Relaxed structures: Cd5S3Se2

The amount of Ag in Cd5S3Se2 was varied, by putting it in place of one Cd atom (next to 2 S and 2 Se) in cells of 20 and 10 atoms. In each cell the atoms and the lattice relaxed.

Cd5S3Se2 (I-4m2), relaxed in PBEsol+D3 (SIESTA):
{"group": "I-4m2", "cell": {"a": 4.141, "c": 29.226}, "sites": [["Cd", "2b", 0, 0, 0.5], ["Cd", "4e", 0, 0, 0.1065], ["Cd", "4e", 0, 0, 0.2978], ["S", "2c", 0, 0.5, 0.25], ["S", "4f", 0, 0.5, 0.6543], ["Se", "4f", 0, 0.5, 0.0532]]}

Ag substituting for Cd (next to 2 S and 2 Se) in Cd5S3Se2 (I-4m2), 10% Ag, relaxed in r2SCAN (VASP):
20
Lattice="-4.1949 4.1693 0 -4.1952 -4.1696 0 -2.0976 -2.0848 15.1627" pbc="T T T"
Se -6.294 -0.001 1.602
Se -2.096 0 1.602
Cd -4.195 -4.17 3.215
Cd -4.195 0 3.212
S -4.193 -2.084 4.676
S -4.197 2.084 4.676
Cd -6.293 -2.085 6.138
Cd -2.098 -2.085 6.146
S -6.293 -4.166 7.594
S -6.293 -0.004 7.594
Cd -4.195 -4.17 9.064
Cd -4.195 0 9.064
S -8.38 -2.085 10.512
S -4.205 -2.085 10.512
Ag -6.293 -2.085 11.912
Cd -2.098 -2.085 11.918
Se -6.293 -4.138 13.538
Se -6.293 -0.032 13.538
Cd -4.195 -4.17 15.138
Cd -4.195 0 15.137

Ag substituting for Cd (next to 2 S and 2 Se) in Cd5S3Se2 (I-4m2), 10% Ag, relaxed in PBEsol (VASP):
20
Lattice="-4.1556 4.1313 0 -4.1575 -4.1333 0 -2.0788 -2.0667 15.031" pbc="T T T"
Se -6.238 -0.002 1.584
Se -2.075 0 1.584
Cd -4.158 -4.133 3.191
Cd -4.157 -0.001 3.184
S -4.155 -2.066 4.638
S -4.158 2.064 4.638
Cd -6.235 -2.068 6.089
Cd -2.079 -2.067 6.096
S -6.236 -4.131 7.534
S -6.235 -0.004 7.534
Cd -4.158 -4.133 8.991
Cd -4.157 -0.001 8.991
S -8.294 -2.068 10.43
S -4.177 -2.067 10.43
Ag -6.235 -2.068 11.798
Cd -2.079 -2.067 11.817
Se -6.236 -4.088 13.407
Se -6.235 -0.047 13.407
Cd -4.158 -4.133 14.999
Cd -4.157 -0.001 14.998

Ag substituting for Cd (next to 2 S and 2 Se) in Cd5S3Se2 (I-4m2), 10% Ag, relaxed in PBEsol+D3 (SIESTA):
20
Lattice="-4.0885 4.0584 0 -4.0881 -4.058 0 -2.0441 -2.029 14.9196" pbc="T T T"
Se -6.137 -0.002 1.578
Se -2.039 0.002 1.578
Cd -4.088 -4.058 3.176
Cd -4.088 0 3.164
S -4.083 -2.026 4.609
S -4.093 2.026 4.609
Cd -6.132 -2.029 6.038
Cd -2.044 -2.029 6.058
S -6.132 -4.051 7.482
S -6.133 -0.007 7.482
Cd -4.088 -4.058 8.925
Cd -4.088 0 8.923
S -8.182 -2.029 10.345
S -4.082 -2.029 10.345
Ag -6.132 -2.029 11.654
Cd -2.044 -2.029 11.755
Se -6.13 -4.001 13.31
Se -6.134 -0.057 13.31
Cd -4.088 -4.058 14.89
Cd -4.088 0 14.884

Ag substituting for Cd (next to 2 S and 2 Se) in Cd5S3Se2 (I-4m2), 20% Ag, relaxed in r2SCAN (VASP) (doubtful: two programs disagree under PBEsol):
10
Lattice="0 -4.1837 0 -4.2103 0 0 2.1052 -2.0919 -14.877" pbc="T T T"
Se 0 -2.092 -13.341
Cd -2.105 -2.092 -11.741
S -2.105 -4.184 -10.281
Cd 0 -4.184 -8.827
S 0 -2.092 -7.38
Cd -2.105 -2.092 -5.917
S -2.105 -4.184 -4.497
Ag 0 -4.184 -3.207
Se 0 -2.092 -1.67
Cd -2.105 -2.092 -0.086

Ag substituting for Cd (next to 2 S and 2 Se) in Cd5S3Se2 (I-4m2), 20% Ag, relaxed in PBEsol (VASP) (doubtful: two programs disagree under PBEsol):
10
Lattice="0 -4.1407 0 -4.1668 0 0 2.0834 -2.0703 -14.7718" pbc="T T T"
Se 0 -2.07 -13.252
Cd -2.083 -2.07 -11.657
S -2.083 -4.141 -10.206
Cd 0 -4.141 -8.762
S 0 -2.07 -7.321
Cd -2.083 -2.07 -5.869
S -2.083 -4.141 -4.451
Ag 0 -4.141 -3.187
Se 0 -2.07 -1.675
Cd -2.083 -2.07 -0.093

Ag substituting for Cd (next to 2 S and 2 Se) in Cd5S3Se2 (I-4m2), 20% Ag, relaxed in PBEsol+D3 (SIESTA):
10
Lattice="0 -4.0896 0 -4.1248 0 0 2.0624 -2.0448 -14.5168" pbc="T T T"
Se 0 -2.045 -13.016
Cd -2.062 -2.045 -11.446
S -2.062 -4.09 -10.021
Cd 0 -4.09 -8.606
S 0 -2.045 -7.189
Cd -2.062 -2.045 -5.766
S -2.062 -4.09 -4.392
Ag 0 -4.09 -3.159
Se 0 -2.045 -1.639
Cd -2.062 -2.045 -0.094
